Relaxed structures: Sb2Se2Te

The amount of Bi in strained Sb2Se2Te was varied, by putting it in place of one Te atom in cells of 35 and 20 atoms. In each cell the atoms and the lattice normal to the strained plane relaxed.

Bi substituting for Te in Sb2Se2Te (R3m), under +2% of biaxial strain in the (0001) plane, 14.3% Bi, relaxed in PBE+D3(BJ) (VASP):
{"group": "R3", "cell": {"a": 11.083, "c": 27.907}, "sites": [["Bi", "3a", 0, 0, 0.1941], ["Sb", "3a", 0, 0, 0.3936], ["Sb", "3a", 0, 0, 0.5996], ["Sb", "9b", 0.0467, 0.813, 0.2616], ["Sb", "9b", 0.0517, 0.8102, 0.0596], ["Sb", "9b", 0.1413, 0.4288, 0.5998], ["Sb", "9b", 0.1437, 0.4312, 0.3923], ["Se", "3a", 0, 0, 0.7805], ["Se", "3a", 0, 0, 0.997], ["Se", "9b", 0.0434, 0.8093, 0.447], ["Se", "9b", 0.0508, 0.8143, 0.6655], ["Se", "9b", 0.1401, 0.427, 0.9977], ["Se", "9b", 0.1436, 0.4295, 0.7805], ["Te", "9b", 0.0461, 0.8092, 0.8699], ["Te", "9b", 0.1433, 0.4298, 0.2034]]}

Bi substituting for Te in Sb2Se2Te (R3m), under +2% of biaxial strain in the (0001) plane, 25% Bi, relaxed in PBE+D3(BJ) (VASP):
{"group": "R3m", "cell": {"a": 8.378, "c": 27.806}, "sites": [["Bi", "3a", 0, 0, 0.8046], ["Sb", "3a", 0, 0, 0.4003], ["Sb", "3a", 0, 0, 0.6057], ["Sb", "9b", 0.0005, 0.5002, 0.6079], ["Sb", "9b", 0.0051, 0.5026, 0.4042], ["Se", "3a", 0, 0, 0.219], ["Se", "3a", 0, 0, 0.9995], ["Se", "9b", 0.0001, 0.5, 0.0016], ["Se", "9b", 0.1668, 0.3335, 0.552], ["Te", "9b", 0.001, 0.5005, 0.7968]]}
